Relaxed structures: Fe2PtNi2

Biaxial strain was applied to Fe2PtNi2 in the (001) plane. Positive strain is tensile. Indices refer to the conventional cell of the ordered crystal (Cm). The atoms and the rest of the lattice relaxed, so that the only stress is the imposed one.

Fe2PtNi2 (Cm), -1.5% biaxial strain in the (001) plane, spin-polarized, relaxed in PBEsol (VASP):
{"group": "Cm", "cell": {"a": 8.295, "b": 2.565, "c": 6.287, "beta": 119.34}, "sites": [["Fe", "2a", 0.0044, 0, 0.0141], ["Fe", "2a", 0.2061, 0, 0.8089], ["Ni", "2a", 0.0928, 0.5, 0.387], ["Ni", "2a", 0.2971, 0.5, 0.19], ["Pt", "2a", 0.3997, 0, 0.6]]}

Fe2PtNi2 (Cm), +1.5% biaxial strain in the (001) plane, spin-polarized, relaxed in PBEsol (VASP):
{"group": "Cm", "cell": {"a": 8.548, "b": 2.643, "c": 6.266, "beta": 122.42}, "sites": [["Fe", "2a", 0.0057, 0, 0.0162], ["Fe", "2a", 0.2076, 0, 0.806], ["Ni", "2a", 0.0913, 0.5, 0.3907], ["Ni", "2a", 0.2956, 0.5, 0.1869], ["Pt", "2a", 0.3998, 0, 0.6002]]}

Fe2PtNi2 (Cm), +3% biaxial strain in the (001) plane, spin-polarized, relaxed in PBEsol (VASP):
{"group": "Cm", "cell": {"a": 8.676, "b": 2.682, "c": 6.282, "beta": 124.56}, "sites": [["Fe", "2a", 0.2902, 0.5, 0.1946], ["Fe", "2a", 0.4932, 0.5, 0.9821], ["Ni", "2a", 0.206, 0, 0.8156], ["Ni", "2a", 0.4106, 0, 0.6078], ["Pt", "2a", 0.1, 0.5, 0.3999]]}

Fe2PtNi2 (Cm), +3% biaxial strain in the (001) plane, other dimensions held, spin-polarized, relaxed in PBEsol (VASP):
{"group": "Cm", "cell": {"a": 8.673, "b": 2.682, "c": 6.319, "beta": 121.5}, "sites": [["Fe", "2a", 0.295, 0.5, 0.1954], ["Fe", "2a", 0.4943, 0.5, 0.9842], ["Ni", "2a", 0.2032, 0, 0.8119], ["Ni", "2a", 0.4071, 0, 0.6093], ["Pt", "2a", 0.1004, 0.5, 0.3992]]}
